Cd2Hg2SSeTe2 (Amm2)

Cd2Hg2SSeTe2 was built from Zn4SSeTe2 (Amm2; itself made from ZnTe by substitution) by replacing Zn by Hg, then replacing 50% of the Hg by Cd in an ordered pattern.

How was it computed?
r2SCAN: meta-GGA DFT (our DFT code), gave the structure
HSE06: hybrid DFT (VASP), relaxed for itself
PBEsol: plane-wave DFT (our DFT code), relaxed for itself

Computing times, on virtual CPUs of a shared AMD EPYC server
Method | k-points | One run
r2SCAN (our DFT code) | 5×3×3 | 74 s on 1 CPU
r2SCAN (VASP) | 5×3×3 | not given
PBEsol (our DFT code) | 5×3×3 | 39 s on 1 CPU
SCAN (VASP) | 5×3×3 | not given
mBEEF (VASP) | 5×3×3 | not given
r2SCAN0 (VASP) | 4×2×2 | not given
HSE06 (VASP) | 4×2×2 | not given
One run is the wall time to compute the 8-atom cell from scratch, at fixed geometry with those k-points, plus any analysis of its bands, orbitals and charges, which differs between methods. Semilocal runs correct the energies, forces and stresses of r2SCAN0 (VASP) and HSE06 (VASP) for a coarse k-mesh, and a single run's time leaves them out.

Spin-orbit coupling is left out of the properties listed below, though the crystal holds Hg and Te. The formation energy's elemental references include the S8 molecule. The HSE06 k-mesh is coarse, which can put its gap about 0.1 eV off.

Where are the atoms?
The crystal is orthorhombic (Amm2). Its primitive cell in POSCAR format:
Cd2Hg2SSeTe2
1.0
4.4738 0 0
0 4.4711 6.248
0 -4.4711 6.248
S Cd Hg Se Te
1 2 2 1 2
Direct
0.5 0.3715 0.3715
0 0.265 0.265
0 0.7593 0.7593
0.5 0.2477 0.7312
0.5 0.7312 0.2477
0.5 0.8745 0.8745
0 0.3743 0.8764
0 0.8764 0.3743

What does the calculation predict?
Property | Method and value
Band gap (eV) | r2SCAN gives 0.11, HSE06 gives 0.55, PBEsol gives 0.00
Formation energy (eV/atom) | r2SCAN gives −0.417, HSE06 gives −0.439, PBEsol gives −0.303
Volume per atom (Å³) | r2SCAN gives 31.24, HSE06 gives 31.30, PBEsol gives 30.40
Bulk modulus (GPa) | PBEsol gives 47

The r2SCAN gap is so narrow that the bands may be crossed or inverted. r2SCAN0 typically makes a semiconductor's gap 0.7 eV too wide. The hybrid r2SCAN0 in the program VASP disagrees on the band gap, giving 1.43 eV.

What is known of its stability?
At 0 K, r2SCAN finds no imaginary vibration at the zone centre. Its r2SCAN energy of mixing from Hg4SSeTe2 and Cd4SSeTe2 in the Amm2 structure is +5 meV/atom.